Hexagonal ScZrAg4Ga2 from first principles

This crystal was modelled from ScZrPd4Ga2 (P-6m2) by replacing Pd by Ag.

How was it computed?
Our DFT code relaxed the cell in r2SCAN, with our DFT code's soft PAW datasets, plane waves to 500 eV, Gaussian smearing of 0.1 eV. A copy was also relaxed with PBEsol (our DFT code).

Computing times, on virtual CPUs of a shared Intel Xeon server
Method | k-points | One run
r2SCAN (our DFT code) | 10×10×5 | 2.1 min on 1 CPU
PBEsol (our DFT code) | 10×10×5 | 97 s on 1 CPU
mBEEF (VASP) | 10×10×5 | not given
r2SCAN+SOC (our DFT code) | 10×10×5 | 3.2 min on 2 CPUs
HSE06 (our DFT code) | 8×8×4 | 93 s on 6 CPUs
HSEsol (our DFT code) | 8×8×4 | 1.7 min on 6 CPUs
One run is the wall time to compute the 8-atom cell from scratch, at fixed geometry with those k-points, plus any analysis of its bands, orbitals and charges, which differs between methods.

The resistivity is only the part that phonons cause in a perfect, ordered crystal, by the Boltzmann equation with harmonic phonons and no thermal expansion. In tests, half of 74 compounds measured 1.1 to 2 times r2SCAN's value, or 1.2 to 2.1 times PBEsol's, in part from their defects. A quarter measured more, carbides often several times as much, and a few about a third less than was computed. The mean over directions is the inverse of the mean conductivity, and is near a polycrystal's value.

Where are the atoms?
The crystal is hexagonal (P-6m2). Its primitive cell in JSON:
{"lattice_angstrom": [[4.4921, 0.0, 0.0], [-2.246, 3.8902, 0.0], [0.0, 0.0, 8.5863]], "species": ["Sc", "Ga", "Ga", "Zr", "Ag", "Ag", "Ag", "Ag"], "fractional": [[0.0, 0.0, 0.0], [0.6667, 0.3333, 0.32], [0.6667, 0.3333, 0.68], [0.3333, 0.6667, 0.5], [0.0, 0.0, 0.3303], [0.0, 0.0, 0.6697], [0.3333, 0.6667, 0.1609], [0.3333, 0.6667, 0.8391]]}

What does the calculation predict?
Formation energy (eV/atom): r2SCAN gives −0.205, PBEsol gives −0.246
Volume per atom (Å³): r2SCAN gives 18.76, PBEsol gives 18.26
Resistivity from phonons at 300 K (mean over directions), in μΩ cm: r2SCAN gives 32.9, PBEsol gives 31.2
Bulk modulus (GPa): PBEsol gives 105

It has no band gap in r2SCAN. It has none in HSE06 or HSEsol either.

What is known of its stability?
At 0 K, r2SCAN finds no imaginary vibration in a supercell of 256 atoms.